Cu5AgO2 (Cm)

Cu5AgO2 was modelled from Ag3O (P-31m) by replacing 83.3% of the Ag by Cu in an ordered pattern.

Our DFT code relaxed the cell in r2SCAN, with our DFT code's soft PAW datasets, plane waves to 500 eV, Gaussian smearing of 0.1 eV. A copy was also relaxed with PBEsol (our DFT code), the machine-learned potential MACE-MPA-0 and BEEF-vdW (VASP).

Computing times, on virtual CPUs of a shared AMD EPYC server
Method | k-points | One run
r2SCAN (our DFT code) | 8×8×7 | 2.7 min on 1 CPU
PBEsol (our DFT code) | 8×8×7 | 2.7 min on 1 CPU
BEEF-vdW (VASP) | 8×8×7 | not given
r2SCAN+D4 (our DFT code) | 8×8×7 | 92 s on 1 CPU
HSEsol (our DFT code) | 8×8×7 | 2.3 min on 8 CPUs
MACE-MPA-0 | n/a | under 1 s on 1 CPU
One run is the wall time to compute the 8-atom cell from scratch, at fixed geometry with those k-points, plus any analysis of its bands, orbitals and charges, which differs between methods.

The cell's proportions changed by 29% as it relaxed. BEEF-vdW is a GGA with nonlocal correlation for dispersion forces, fitted with surface chemistry in mind.

data_Cu5AgO2
_symmetry_space_group_name_H-M 'Cm'
_symmetry_Int_Tables_number 8
_cell_length_a 4.826
_cell_length_b 8.333
_cell_length_c 4.766
_cell_angle_alpha 90
_cell_angle_beta 101.29
_cell_angle_gamma 90
loop_
_atom_site_label
_atom_site_fract_x
_atom_site_fract_y
_atom_site_fract_z
O1 0.0585 0.3331 0.9488
Cu1 0.17 0.155 0.723
Cu2 0.2784 0.3436 0.3223
Cu3 0.7287 0 0.7443
Ag1 0.2575 0 0.2677

Property | r2SCAN | PBEsol | MACE-MPA-0 | BEEF-vdW
Formation energy (eV/atom) | −0.226 | −0.171 | −0.211 | −0.189
Volume per atom (Å³) | 11.75 | 11.62 | 12.40 | 12.77
Bulk modulus (GPa) | n/a | 124 | 95 | n/a
Shear modulus (GPa) | n/a | 25 | 21 | n/a
Debye temperature from elasticity (K) | n/a | 259 | 241 | n/a

It has no band gap in r2SCAN. The hybrid HSE06 in our DFT code has no result, as it relaxes the crystal to another structure.

At 0 K, PBEsol finds no imaginary vibration at the zone centre.